Crystal record: MgFe11O16 (Pmm2)

The starting structure is that of Mn11ZnO16 (C222), with Mn replaced by Fe, and Zn replaced by Mg.

VASP relaxed the atoms and the lattice in PBE+U, with PBE PAW potentials (O, Mg, Fe_pv), a 520 eV cutoff, Gaussian smearing of 0.05 eV, U = 5.3 eV on Fe d and 4×4×3 k-points along the computed cell's own vectors. r2SCAN was run once at that geometry, with no U, from the same starting spins. The spins are collinear and spin–orbit coupling is left out, so no moment has an orbital part. An atom's moment is the part within a sphere round it, so the atoms' moments needn't add up to the cell's. In a test, such moments on V to Ni lay typically 0.2 to 0.4 μB from measured ordered moments. In a test, a search of spin orders like the one below ended with antiparallel spins for three in four known antiferromagnets, and with parallel ones for seven in eight ferromagnets.

Computing times, on virtual CPUs of a shared server
Method | k-points | Work | Runs | Total CPU time
PBE+U (VASP) | 4×4×3 | 1 cell of 28 atoms, relaxed | 9 | 13 h
r2SCAN (VASP) | 4×4×3 | 1 cell of 28 atoms, fixed geometry | 1 | 2.2 h
A total includes any relaxation, mostly from another method's geometry, and further runs for band edges, spin states, other properties or references, whose cells and meshes can differ.

The relaxed crystal lies within 0.1 Å of the higher symmetry P-4m2. In a test of crystals so near a higher symmetry, about one in twenty had stopped over 1 meV per atom short of its minimum. The PBE+U formation energy is against the pure elements, each relaxed by the same method but with no U on Fe. It includes the fitted corrections of Wang et al. (2021) that the Materials Project uses: −0.687 eV for each O and −2.256 eV for each Fe. In a test on known compounds, such values lay typically 0.05 eV per atom from measured enthalpies, and over 0.18 in one case of ten. It doesn't show whether the crystal is stable against other compounds.

Property | Method and value
Net spin moment of the 28-atom cell | PBE+U gives 4.00 μB, r2SCAN gives 4.31 μB
Formation energy | PBE+U gives −1.772 eV/atom
Volume | PBE+U gives 11.30 Å³ per atom

In PBE+U the state given has antiparallel spins that don't cancel, and a gap at the computed k-points. Its spins started with sizes of 5 μB on Fe. The crystal was first relaxed from a start with parallel spins, and two other patterns of signs were then tried at that geometry. The lower lay 107 meV per atom of Fe below the first state, so it was relaxed in its turn and is the one given. The first had parallel spins, with a net moment of 52.00 μB for this cell. An order that wasn't tried may lie lower. The relaxation kept the symmetry of the atoms and their starting spins. Any distortions of under 0.02 Å were then averaged out. The crystal started in the space group C222 and ended in Pmm2. That change may belong to this one state at 0 K, and need not be seen in a sample.

The crystal is orthorhombic, Pmm2 (No. 25), with a = 6.097 Å, b = 6.099 Å, c = 8.506 Å. These and the sites are of the conventional cell, and the computed one has 28 atoms.

Element | Site | Position | Spin moment in PBE+U (μB) | Spin moment in r2SCAN (μB)
O | 2h | 1/2, 0.2241, 0.6352 | 0.07 | 0.01
O | 2f | 0.2756, 1/2, 0.8848 | −0.06 | −0.01
O | 2e | 0.2721, 0, 0.8668 | −0.08 | −0.10
O | 2h | 1/2, 0.2765, 0.1154 | 0.10 | 0.16
O | 2g | 0, 0.2715, 0.1337 | 0.08 | 0.09
O | 2f | 0.2233, 1/2, 0.3647 | −0.09 | −0.16
O | 2e | 0.2244, 0, 0.3848 | −0.07 | −0.01
O | 2g | 0, 0.2236, 0.6146 | 0.10 | 0.16
Mg | 1a | 0, 0, 0.9998 | 0.00 | 0.00
Fe | 2e | 0.2517, 0, 0.6267 | 4.29 | 4.04
Fe | 2h | 1/2, 0.2501, 0.8765 | −4.28 | −4.04
Fe | 2f | 0.2477, 1/2, 0.1251 | 4.30 | 4.06
Fe | 1b | 0, 1/2, 0.7467 | 3.72 | 3.80
Fe | 1c | 1/2, 0, 0.2494 | 3.72 | 3.79
Fe | 2g | 0, 0.2480, 0.3748 | −4.29 | −4.03
Fe | 1d | 1/2, 1/2, 0.4983 | −3.72 | −3.79